Relaxed structures: MgHgTe2

Films of MgHgTe2 with (11-20) faces were cut to different thicknesses. Each has the bulk's composition, and bare surfaces. Indices refer to the conventional cell of the ordered crystal (R3m). On the cubic axes of the simpler crystal in which Mg and Hg aren't told apart, (11-20) is of the type {110}. The in-plane lattice was held at the bulk's, and all atoms relaxed.

The (11-20) surface of MgHgTe2 (R3m), 4.6 Å film, relaxed in r2SCAN (VASP):
8
Lattice="7.9392 0.0025 0 -2.6955 7.5417 0 0 0 15.2986" pbc="T T F"
Te -1.606 6.776 6.205
Te 3.798 2.943 6.286
Hg 1.469 1.79 7.324
Mg 4.168 5.464 7.313
Mg 5.516 1.693 7.986
Hg 0.121 5.561 7.974
Te 2.45 6.714 9.013
Te -0.258 3.005 9.093

The (11-20) surface of MgHgTe2 (R3m), 4.6 Å film, relaxed in PBEsol (VASP):
8
Lattice="7.8878 0.0006 0 -2.6799 7.498 0 0 0 15.2986" pbc="T T F"
Te -1.595 6.749 6.221
Te 3.763 2.917 6.256
Hg 1.459 1.793 7.319
Mg 4.147 5.413 7.346
Mg 5.487 1.664 7.953
Hg 0.119 5.542 7.98
Te 2.423 6.666 9.043
Te -0.255 3 9.077

The (11-20) surface of MgHgTe2 (R3m), 6.9 Å film, relaxed in r2SCAN (VASP):
12
Lattice="7.9392 0.0025 0 -2.6955 7.5417 0 0 0 17.5973" pbc="T T F"
Te -1.404 6.595 6.256
Te 4.035 2.866 6.356
Hg 1.592 1.73 6.988
Mg 4.09 5.535 6.964
Mg 5.11 1.984 8.799
Te -0.189 2.941 8.799
Hg -0.474 5.841 8.799
Te 2.411 6.702 8.799
Hg 1.592 1.73 10.609
Mg 4.09 5.535 10.634
Te 4.035 2.866 11.241
Te -1.404 6.595 11.341

The (11-20) surface of MgHgTe2 (R3m), 6.9 Å film, relaxed in PBEsol (VASP):
12
Lattice="7.8878 0.0006 0 -2.6799 7.498 0 0 0 17.5973" pbc="T T F"
Te 4.003 2.844 6.343
Te -1.371 6.562 6.279
Hg 1.579 1.723 7.011
Mg 4.076 5.505 6.991
Mg 5.033 1.985 8.799
Te -0.201 2.918 8.799
Hg -0.448 5.779 8.799
Te 2.364 6.665 8.799
Hg 1.579 1.723 10.586
Mg 4.076 5.505 10.606
Te 4.003 2.844 11.255
Te -1.371 6.562 11.318

The (11-20) surface of MgHgTe2 (R3m), 9.2 Å film, relaxed in r2SCAN (VASP):
16
Lattice="7.9392 0.0025 0 -2.6955 7.5417 0 0 0 19.8959" pbc="T T F"
Te -1.412 6.653 6.173
Te 3.973 2.871 6.304
Hg 1.577 1.724 7.136
Mg 4.222 5.477 7.121
Hg -0.168 5.694 8.474
Mg 5.126 1.951 8.639
Te 2.515 6.69 8.898
Te -0.174 2.888 8.957
Te -1.522 6.659 10.939
Te 3.863 2.919 10.998
Mg 3.778 5.722 11.257
Hg 1.18 1.923 11.422
Mg 5.569 1.706 12.774
Hg 0.229 5.495 12.76
Te 2.625 6.641 13.591
Te -0.064 2.882 13.723

The (11-20) surface of MgHgTe2 (R3m), 9.2 Å film, relaxed in PBEsol (VASP):
16
Lattice="7.8878 0.0006 0 -2.6799 7.498 0 0 0 19.8959" pbc="T T F"
Te -1.38 6.608 6.224
Te 3.939 2.862 6.276
Hg 1.58 1.716 7.145
Mg 4.217 5.431 7.208
Hg -0.184 5.669 8.542
Mg 5.076 1.937 8.607
Te -0.176 2.869 8.943
Te 2.475 6.652 8.945
Te 3.815 2.903 10.951
Te -1.516 6.618 10.953
Mg 3.736 5.686 11.289
Hg 1.156 1.92 11.354
Mg 5.557 1.682 12.688
Hg 0.24 5.465 12.751
Te 2.599 6.611 13.62
Te -0.04 2.859 13.672
